Computed properties of Ga7P3As3Sb (Imm2)

Ga7P3As3Sb was modelled from In7P3As3Sb (Imm2; itself made from InAs by substitution) by replacing In by Ga.

Method
We optimised the atoms and lattice with plane-wave r2SCAN in VASP, keeping the symmetry. We then ran the hybrid HSE06 (VASP) on the result. For comparison we relaxed it with PBEsol (VASP).

Computing times, on virtual CPUs of a shared Intel Xeon server
Method | k-points | One run
r2SCAN (VASP) | 6×6×6 | 3 min on 12 CPUs
PBEsol (VASP) | 6×6×6 | 4 min on 4 CPUs
TM (VASP) | 6×6×6 | 5.2 min on 4 CPUs
HSE06 (VASP) | 4×4×4 | 49 min on 16 CPUs
One run is the wall time to compute the 14-atom cell from scratch, at fixed geometry with those k-points, plus any analysis of its bands, orbitals and charges, which differs between methods.

Spin-orbit coupling is left out of the properties listed below, though the crystal holds Sb. The formation energy's elemental references include orthorhombic P.

Structure
data_Ga7P3As3Sb
_symmetry_space_group_name_H-M 'Imm2'
_symmetry_Int_Tables_number 44
_cell_length_a 3.989
_cell_length_b 3.991
_cell_length_c 39.433
_cell_angle_alpha 90
_cell_angle_beta 90
_cell_angle_gamma 90
loop_
_atom_site_label
_atom_site_fract_x
_atom_site_fract_y
_atom_site_fract_z
P1 0 0 0.5668
P2 0 0 0.2888
P3 0 0 0.4278
As1 0 0 0.9973
As2 0 0 0.7193
As3 0 0 0.8583
Ga1 0 0.5 0.0332
Ga2 0.5 0 0.1003
Ga3 0 0.5 0.1833
Ga4 0.5 0 0.2553
Ga5 0 0.5 0.3223
Ga6 0.5 0 0.3942
Ga7 0 0.5 0.4613
Sb1 0 0 0.1419

Properties
Band gap (eV): r2SCAN gives 0.97, HSE06 gives 1.38, PBEsol gives 0.53
Formation energy (eV/atom): r2SCAN gives −0.418, PBEsol gives −0.294
Volume per atom (Å³): r2SCAN gives 22.42, PBEsol gives 22.29
Harmonic-mean electron mass (m_e): r2SCAN gives 0.087, PBEsol gives 0.054

In r2SCAN the gap is direct; the conduction edge is mainly Ga s and P s. mBJ in the program VASP has no result, as it failed a test of convergence.

Stability
At 0 K, the machine-learned potential PET-OMAD-S finds no imaginary vibration in a supercell of 56 atoms.